Tetragonal SrHg3Ga from first principles

SrHg3Ga was built from SrZn3Ga (I4mm) by replacing Zn by Hg.

How was it computed?
We optimised the atoms and lattice with plane-wave r2SCAN in VASP, keeping the symmetry. We then ran the hybrid HSE06 (VASP) on the result. For comparison we relaxed it with PBEsol (VASP) and the machine-learned potential MACE-MPA-0.

Computing times, on virtual CPUs of a shared Intel Xeon server
Method | k-points | One run
r2SCAN (VASP) | 10×10×10 | not given
r2SCAN (GPAW) | 10×10×10 | 6.2 min on 8 CPUs
PBEsol (VASP) | 10×10×10 | not given
r2SCAN+D3(BJ) (VASP) | 10×10×10 | not given
HSE06 (VASP) | 8×8×8 | not given
MACE-MPA-0 | n/a | under 1 s on 1 CPU
One run is the wall time to compute the 5-atom cell from scratch, at fixed geometry with those k-points, plus any analysis of its bands, orbitals and charges, which differs between methods. HSE06 (VASP) takes its exact exchange from every second k-point along each axis.

HSE06 tends to make a metal's bands too wide and its moments too large, so a GGA is often nearer to measurement. The density of states is a broadened average over interpolated bands, and can be 20% or more from the value at the Fermi level itself.

Where are the atoms?
The crystal is tetragonal (I4mm). Its primitive cell in fractional coordinates:
a, b, c = 4.734, 4.734, 6.617 Å; α, β, γ = 110.96°, 110.96°, 90°
Hg 0.6032 0.6032 0.2064
Hg 0.759 0.259 0.518
Hg 0.259 0.759 0.518
Ga 0.3746 0.3746 0.7491
Sr 0.0011 0.0011 0.0021

What does the calculation predict?
Method | Formation energy (eV/atom) | Volume per atom (Å³) | Density of states at E_F (states/eV per atom)
r2SCAN | −0.361 | 25.59 | 0.43
HSE06 | n/a | n/a | 0.36
PBEsol | −0.388 | 24.74 | 0.44
MACE-MPA-0 | −0.320 | 27.03 | n/a

It has no band gap in r2SCAN. It has none in HSE06 either. GAM in the program VASP disagrees on the formation energy, giving 0.037 eV/atom.

What is known of its stability?
At 0 K, MACE-MPA-0 finds a vibration that is very soft or unstable.